Relaxed structures from a DFT study of Ru on Ti's site in Pb2ZrTiO6 (R3m)

They can include metastable forms and reference structures, such as a clean host or a free molecule. Learned potentials proposed many of the starting structures, and made any amorphous part.

A periodic cell (36 O, 12 Pb, 1 Ru, 5 Ti and 6 Zr atoms, charge -3, net moment 1 μB), relaxed in DD-RSH-CAM:
60
Lattice="5.7339 -6.621 -4.7477 -2.867 8.2762 -4.7477 5.7339 6.621 4.7477" pbc="T T T"
O 4.235 2.539 -7.8
Pb 2.95 4.597 -7.027
Ru 2.894 1.293 -5.783
O 4.859 1.047 -5.411
O 5.568 -1.68 -5.298
O 4.288 5.717 -5.322
O 1.42 5.827 -5.269
O 7.16 5.81 -5.285
O 2.77 3.325 -5.07
Pb 2.944 -1.422 -4.878
Pb 2.859 8.23 -4.76
Pb 5.673 -6.417 -4.695
Pb 0.125 3.25 -4.747
Pb 5.715 3.255 -4.742
Zr 5.829 -0.041 -3.897
Zr 2.881 4.945 -3.775
Zr 8.603 4.99 -3.826
O 7.071 9 -3.061
O 7.288 -0.981 -2.891
O 4.195 -0.76 -2.917
O 5.66 1.71 -2.9
O 7.117 3.964 -2.883
O 2.879 6.76 -2.897
O 1.445 8.983 -2.881
O 4.222 9.037 -2.878
O 4.398 4.106 -2.796
O 1.283 4.17 -2.793
Pb 3.04 1.362 -2.688
O 8.614 6.469 -2.565
Pb 0.037 6.868 -2.508
Pb 5.792 6.99 -2.537
Pb 8.665 1.877 -2.447
Pb 2.698 11.602 -2.324
Ti 8.548 -1.629 -1.467
Ti 0.05 3.349 -1.491
Ti 5.728 3.393 -1.483
Ti 2.89 8.246 -1.47
Ti 2.863 -1.72 -1.445
O 8.476 -0.094 -0.557
O 2.942 -0.028 -0.589
O 7.165 2.446 -0.632
O 10.051 2.369 -0.585
O 1.59 7.303 -0.553
O 6.679 7.667 -0.61
O 2.783 9.915 -0.606
O 4.411 2.511 -0.523
O 1.367 2.568 -0.512
O 5.779 4.937 -0.506
O 4.192 7.423 -0.52
O 4.302 12.446 -0.5
Pb 2.948 5.016 0.029
Zr 2.917 1.695 0.741
Zr 8.509 1.825 0.838
Zr 5.735 6.618 0.912
O 2.97 3.362 1.874
O 4.213 5.715 1.89
O 7.269 5.816 1.896
O 5.749 8.382 1.894
O 4.262 10.551 1.895
O 8.603 3.407 1.998

A periodic cell (36 O, 12 Pb, 1 Ru, 5 Ti and 6 Zr atoms, charge -4, net moment 2 μB), relaxed in DD-RSH-CAM:
60
Lattice="5.7339 -6.621 -4.7477 -2.867 8.2762 -4.7477 5.7339 6.621 4.7477" pbc="T T T"
Pb 2.852 1.669 -9.388
O 4.198 2.599 -7.778
Pb 2.895 4.491 -7.175
Ru 3.04 1.101 -5.392
O 4.915 1.061 -5.417
O 7.088 5.718 -5.388
O 4.287 5.774 -5.277
O 5.557 -1.704 -5.228
O 2.61 3.519 -5.21
O 1.337 5.905 -5.116
Pb 2.959 -1.567 -4.826
Pb 0.235 3.28 -4.811
Pb 5.74 3.32 -4.73
Zr 5.757 -0.079 -3.869
Zr 8.65 4.878 -3.915
Zr 2.874 4.997 -3.81
O 8.357 6.63 -3.054
O 7.052 9.056 -3.051
O 7.289 -0.925 -2.904
O 5.608 1.684 -2.877
O 7.079 3.986 -2.908
O 2.836 6.787 -2.86
O 1.369 8.985 -2.869
O 4.155 9.108 -2.924
O 4.201 -0.835 -2.751
O 4.344 4.048 -2.817
O 1.291 4.165 -2.804
Pb 3.083 1.464 -2.658
Pb 6.066 6.949 -2.597
Pb 0.137 6.963 -2.637
Pb 8.729 1.723 -2.402
Ti 8.512 -1.675 -1.485
Ti 0.034 3.36 -1.493
Ti 5.742 3.394 -1.492
Ti 2.935 8.209 -1.455
Ti 2.888 -1.697 -1.424
O 7.14 2.382 -0.676
O 8.517 -0.077 -0.591
O 10.043 2.377 -0.6
O 6.834 7.623 -0.565
O 2.754 9.912 -0.629
O 1.373 2.648 -0.497
O 5.835 4.947 -0.544
O 1.627 7.288 -0.509
O 4.26 7.475 -0.507
O 4.238 12.394 -0.549
O 2.803 -0.083 -0.437
O 4.465 2.531 -0.444
Pb 5.769 0.059 0
Pb 2.905 5.068 0.013
Zr 2.873 1.743 0.703
Zr 8.506 1.86 0.836
Zr 5.768 6.613 0.93
O 2.894 3.401 1.855
O 4.216 5.73 1.852
O 7.257 5.737 1.907
O 5.747 8.377 1.891
O 4.268 10.639 1.96
O 8.652 3.313 2.143
Pb 5.588 3.336 2.362

A periodic cell (36 O, 12 Pb, 1 Ru, 5 Ti and 6 Zr atoms, charge -4), relaxed in DD-RSH-CAM:
60
Lattice="5.7339 -6.621 -4.7477 -2.867 8.2762 -4.7477 5.7339 6.621 4.7477" pbc="T T T"
Pb 2.861 1.66 -9.403
O 4.252 2.521 -7.792
Pb 2.849 4.426 -7.186
O 4.925 0.852 -5.474
O 7.09 5.725 -5.389
O 4.29 5.669 -5.285
O 5.572 -1.723 -5.176
Ru 3.171 1.463 -5.244
O 2.49 3.399 -5.181
O 1.369 5.809 -5.199
Pb 0.145 3.203 -4.784
Pb 2.923 -1.412 -4.739
Pb 5.723 3.347 -4.71
Pb 2.867 8.296 -4.708
Zr 8.655 4.881 -3.944
Zr 5.776 -0.042 -3.828
Zr 2.825 4.971 -3.792
O 8.442 6.628 -3.056
O 7.104 9.088 -3.061
O 7.278 -0.993 -2.888
O 7.056 4.05 -2.942
O 2.84 6.753 -2.869
O 1.378 8.95 -2.904
O 4.144 9.113 -2.935
O 5.726 1.702 -2.841
O 4.326 4.021 -2.813
O 1.288 4.14 -2.773
O 4.208 -0.83 -2.749
Pb 0.019 6.981 -2.733
Pb 3.08 1.531 -2.639
Pb 6.174 6.957 -2.516
Pb 8.712 1.765 -2.424
Ti 8.492 -1.693 -1.479
Ti 5.765 3.416 -1.484
Ti 2.899 8.193 -1.451
Ti 2.898 -1.719 -1.444
Ti -0.006 3.399 -1.447
O 7.217 2.505 -0.679
O 8.478 -0.093 -0.589
O 10 2.414 -0.611
O 5.822 4.984 -0.553
O 2.734 9.901 -0.643
O 4.254 12.371 -0.603
O 1.667 7.292 -0.451
O 4.287 7.511 -0.529
O 6.888 7.664 -0.528
O 2.825 -0.173 -0.411
O 4.547 2.536 -0.392
O 1.317 2.626 -0.439
Pb 2.872 5.076 0.029
Zr 2.87 1.74 0.648
Zr 8.495 1.804 0.81
Zr 5.743 6.643 0.915
O 2.941 3.36 1.844
O 4.207 5.727 1.849
O 8.642 3.405 1.931
O 7.268 5.794 1.88
O 5.708 8.389 1.899
O 4.254 10.636 1.95
Pb 5.525 3.303 2.323

A periodic cell (36 O, 12 Pb, 6 Ti and 6 Zr atoms), relaxed in HSE06:
60
Lattice="5.7339 -6.621 -4.7477 -2.867 8.2762 -4.7477 5.7339 6.621 4.7477" pbc="T T T"
O 4.206 2.462 -7.629
Ti 2.873 1.632 -6.229
O 5.709 -1.66 -5.327
O 4.277 0.828 -5.316
O 2.86 3.303 -5.318
O 1.416 5.811 -5.314
O 4.305 5.777 -5.327
O 7.152 5.789 -5.322
Pb 2.872 -1.632 -4.754
Pb 0.006 3.307 -4.75
Pb 5.749 3.322 -4.757
Pb 2.929 8.255 -4.757
Zr 5.754 -0.006 -3.867
Zr 2.878 4.944 -3.876
Zr 8.603 4.983 -3.874
O 7.224 -0.909 -2.87
O 4.178 -0.836 -2.884
O 5.692 1.749 -2.879
O 1.315 4.135 -2.873
O 4.394 4.107 -2.877
O 7.098 4.058 -2.884
O 2.879 6.709 -2.891
O 8.605 6.722 -2.877
O 1.51 9.019 -2.871
O 4.211 9.064 -2.882
O 7.242 9.051 -2.876
Pb 5.862 -3.345 -2.431
Pb 2.923 1.569 -2.434
Pb 8.635 1.776 -2.428
Pb 0.076 6.587 -2.422
Pb 5.698 6.613 -2.414
Ti 2.902 -1.683 -1.493
Ti 8.624 -1.63 -1.486
Ti 0.027 3.3 -1.489
Ti 5.732 3.299 -1.49
Ti 2.868 8.294 -1.492
O 2.843 0.002 -0.594
O 8.57 -0.021 -0.556
O 1.41 2.497 -0.565
O 4.301 2.483 -0.576
O 7.15 2.486 -0.581
O 10.032 2.472 -0.583
O 5.714 4.961 -0.582
O 1.435 7.438 -0.576
O 7.18 7.438 -0.564
O 4.296 7.46 -0.581
O 2.857 9.915 -0.579
O 4.305 12.402 -0.579
Pb 0.025 0.022 0.01
Pb 2.877 4.934 0.004
Zr 2.898 1.63 0.879
Zr 8.623 1.658 0.884
Zr 5.725 6.62 0.879
O 2.834 3.391 1.856
O 8.569 3.414 1.873
O 4.207 5.725 1.877
O 7.216 5.73 1.866
O 5.737 8.376 1.864
O 4.338 10.664 1.864
Pb 5.806 3.35 2.324

A periodic cell (36 O, 12 Pb, 6 Ti and 6 Zr atoms), relaxed in DD-RSH-CAM:
60
Lattice="5.7339 -6.621 -4.7477 -2.867 8.2762 -4.7477 5.7339 6.621 4.7477" pbc="T T T"
O 4.197 2.447 -7.624
Ti 2.92 1.631 -6.228
O 5.76 -1.67 -5.34
O 4.274 0.826 -5.299
O 2.864 3.3 -5.327
O 1.407 5.794 -5.314
O 4.299 5.783 -5.33
O 7.147 5.761 -5.329
Pb 5.727 -6.568 -4.72
Pb 2.871 -1.608 -4.73
Pb 0.051 3.308 -4.732
Pb 5.818 3.339 -4.741
Pb 2.91 8.255 -4.733
Zr 5.767 -0.002 -3.862
Zr 2.918 4.933 -3.865
Zr 8.64 5.004 -3.871
O 4.209 -0.853 -2.883
O 7.254 -0.909 -2.873
O 5.722 1.735 -2.879
O 7.136 4.033 -2.9
O 1.332 4.12 -2.885
O 4.418 4.081 -2.88
O 2.816 6.695 -2.891
O 8.566 6.725 -2.868
O 1.514 9.034 -2.874
O 4.222 9.018 -2.884
O 7.223 9.048 -2.894
Pb 5.855 -3.353 -2.405
Pb 2.921 1.554 -2.407
Pb 8.607 1.85 -2.42
Pb 0.192 6.579 -2.407
Pb 5.791 6.692 -2.394
Ti 2.909 -1.69 -1.492
Ti 8.613 -1.609 -1.483
Ti 0.034 3.301 -1.485
Ti 5.721 3.319 -1.486
Ti 2.898 8.304 -1.489
O 2.87 -0.005 -0.596
O 8.593 -0.041 -0.553
O 1.407 2.467 -0.572
O 4.311 2.483 -0.574
O 7.167 2.487 -0.59
O 10.043 2.474 -0.581
O 5.754 4.954 -0.587
O 1.441 7.447 -0.578
O 4.297 7.449 -0.587
O 7.168 7.452 -0.588
O 2.858 9.914 -0.586
O 4.301 12.418 -0.585
Pb 2.873 4.93 0.029
Zr 2.893 1.622 0.879
Zr 8.604 1.679 0.883
Zr 5.726 6.627 0.886
O 7.244 5.752 1.849
O 2.827 3.372 1.852
O 8.58 3.424 1.869
O 4.235 5.684 1.878
O 5.75 8.374 1.861
O 4.357 10.67 1.862
Pb 5.73 3.394 2.353

A periodic cell (36 O, 12 Pb, 1 Ru, 5 Ti and 6 Zr atoms, charge +3, net moment 1 μB), relaxed in HSE06:
60
Lattice="5.7339 -6.621 -4.7477 -2.867 8.2762 -4.7477 5.7339 6.621 4.7477" pbc="T T T"
O 4.183 2.451 -7.59
Ru 2.848 1.657 -6.336
O 4.098 0.825 -5.372
O 2.824 3.215 -5.362
O 4.219 5.764 -5.37
O 5.724 -1.669 -5.293
O 6.991 5.549 -5.259
O 1.336 5.766 -5.283
Pb 5.929 3.478 -4.619
Zr 5.789 -0.043 -3.896
Zr 2.877 4.959 -3.906
Zr 8.664 5.039 -3.85
O 5.678 1.811 -3.025
O 4.192 -0.815 -2.864
O 1.335 4.115 -2.862
O 4.471 4.178 -2.934
O 2.804 6.682 -2.906
O 1.514 9.037 -2.861
O 7.22 -0.877 -2.837
O 7.173 4.026 -2.821
O 8.516 6.782 -2.841
O 4.228 9.018 -2.847
O 7.252 9.057 -2.793
Pb 5.93 -3.289 -2.544
Pb 2.885 1.501 -2.477
Pb 8.637 1.865 -2.471
Pb 0.276 6.569 -2.526
Pb 5.645 6.69 -2.449
Ti 2.898 -1.703 -1.506
Ti 8.572 -1.613 -1.488
Ti 0.018 3.308 -1.487
Ti 2.86 8.308 -1.466
Ti 5.727 3.32 -1.446
O 2.761 -0.019 -0.57
O 7.121 2.41 -0.561
O 4.274 2.476 -0.599
O 10.017 2.456 -0.572
O 1.4 7.422 -0.609
O 4.259 7.409 -0.567
O 7.163 7.473 -0.579
O 4.21 12.438 -0.588
O 8.59 -0.114 -0.466
O 1.344 2.418 -0.545
O 5.718 4.92 -0.543
O 2.812 9.881 -0.496
Pb 0.135 0.134 -0.185
Pb 5.807 0.01 -0.028
Pb 2.897 4.901 -0.033
Pb 8.566 4.985 0.006
Pb 5.747 9.905 -0.004
Zr 2.912 1.623 0.865
Zr 8.605 1.666 0.87
Zr 5.68 6.604 0.894
O 2.732 3.386 1.814
O 8.528 3.42 1.858
O 7.223 5.78 1.863
O 5.704 8.356 1.882
O 4.349 10.674 1.877
O 4.246 5.642 1.963
Pb 5.757 3.344 2.309

A periodic cell (36 O, 12 Pb, 1 Ru, 5 Ti and 6 Zr atoms, charge +3, net moment 1 μB), relaxed in DD-RSH-CAM:
60
Lattice="5.7339 -6.621 -4.7477 -2.867 8.2762 -4.7477 5.7339 6.621 4.7477" pbc="T T T"
O 4.167 2.444 -7.635
Ru 2.842 1.762 -6.489
O 4.211 0.903 -5.355
O 2.9 3.266 -5.378
O 5.718 -1.643 -5.314
O 7.105 5.733 -5.282
O 1.359 5.809 -5.279
O 4.279 5.782 -5.313
Pb 5.827 3.368 -4.729
Pb 2.963 8.218 -4.748
Zr 2.859 4.894 -3.917
Zr 5.821 -0.021 -3.819
Zr 8.582 5.042 -3.849
O 4.174 -0.832 -2.879
O 5.662 1.744 -2.865
O 7.112 4.033 -2.879
O 1.298 4.123 -2.874
O 4.414 4.151 -2.885
O 2.875 6.651 -2.884
O 1.509 9.002 -2.854
O 4.203 9.056 -2.879
O 7.197 -0.952 -2.818
O 8.583 6.782 -2.841
O 7.25 9.096 -2.802
Pb 5.981 -3.211 -2.515
Pb 2.892 1.503 -2.469
Pb 0.269 6.506 -2.47
Pb 5.461 6.467 -2.482
Pb 8.638 1.866 -2.442
Ti 2.916 -1.712 -1.502
Ti 0.013 3.304 -1.468
Ti 5.721 3.278 -1.487
Ti 2.86 8.304 -1.464
Ti 8.626 -1.62 -1.438
O 2.74 0.001 -0.598
O 4.275 2.501 -0.55
O 9.982 2.531 -0.576
O 5.701 4.962 -0.585
O 1.425 7.449 -0.558
O 4.295 7.453 -0.585
O 7.246 7.539 -0.57
O 2.874 9.917 -0.558
O 4.24 12.476 -0.583
O 8.562 -0.04 -0.506
O 1.354 2.473 -0.545
O 7.14 2.495 -0.548
Pb 0.234 -0.026 -0.29
Pb 2.855 4.83 -0.026
Pb 8.575 4.902 0.078
Pb 5.627 9.913 0.059
Zr 2.957 1.621 0.856
Zr 8.584 1.637 0.854
Zr 5.598 6.559 0.907
O 7.185 5.789 1.846
O 4.335 10.673 1.827
O 2.76 3.353 1.855
O 8.515 3.433 1.853
O 4.181 5.679 1.937
O 5.681 8.342 1.881
Pb 5.795 3.281 2.348
